YBiIn2O6 (P-3m1)

The starting structure is that of YScO3 (P6_3/mmc), with half of the Y replaced by Bi and Sc replaced by In in one ordered arrangement.

Method
PBEsol: plane-wave DFT (VASP), gave the structure
HSE06@PBE: hybrid DFT (GPAW), at the PBEsol geometry
SevenNet-l3i5: machine-learned potential, relaxed for itself

Computing times, on virtual CPUs of a shared server
Method | k-points | One run
PBEsol (VASP) | 8×8×2 | not given
mBJ (VASP) | 8×8×2 | not given
HSE06@PBE (GPAW) | 4×4×1 | 2 min on 2 CPUs
SevenNet-l3i5 | n/a | under 1 s on 1 CPU
One run is the wall time to compute the 10-atom cell from scratch, at fixed geometry with those k-points, plus any analysis of its bands, orbitals and charges, which differs between methods.

A machine-learned potential finds that this structure, once disturbed, distorts and gains at least 17 meV per atom. The HSE06@PBE k-mesh misses a band edge, which was reached by a step of 0.44 eV along the PBEsol bands. Spin-orbit coupling is left out of the properties listed below, though the crystal holds Bi.

Structure
data_YBiIn2O6
_symmetry_space_group_name_H-M 'P-3m1'
_symmetry_Int_Tables_number 164
_cell_length_a 3.671
_cell_length_b 3.671
_cell_length_c 12.51
_cell_angle_alpha 90
_cell_angle_beta 90
_cell_angle_gamma 120
loop_
_atom_site_label
_atom_site_fract_x
_atom_site_fract_y
_atom_site_fract_z
O1 0.3333 0.6667 0.4258
O2 0.3333 0.6667 0.0885
O3 0 0 0.2619
Y1 0 0 0.5
In1 0.3333 0.6667 0.2582
Bi1 0 0 0

Properties
Band gap (eV): PBEsol gives 1.28, HSE06@PBE gives 2.26
Formation energy (eV/atom): PBEsol gives −2.037, SevenNet-l3i5 gives −1.948
Volume per atom (Å³): PBEsol gives 14.60, SevenNet-l3i5 gives 15.17
Bulk modulus (GPa): SevenNet-l3i5 gives 131
Harmonic-mean electron mass (m_e): PBEsol gives 0.455

In PBEsol the gap is indirect; the valence edge is mainly O p and Bi s; the conduction edge is mainly Bi p and O p.

Stability
At 0 K, PBEsol finds no imaginary vibration at the zone centre, though SevenNet-l3i5 finds it unstable, with imaginary vibration in a supercell of 40 atoms (down to 128i cm⁻¹).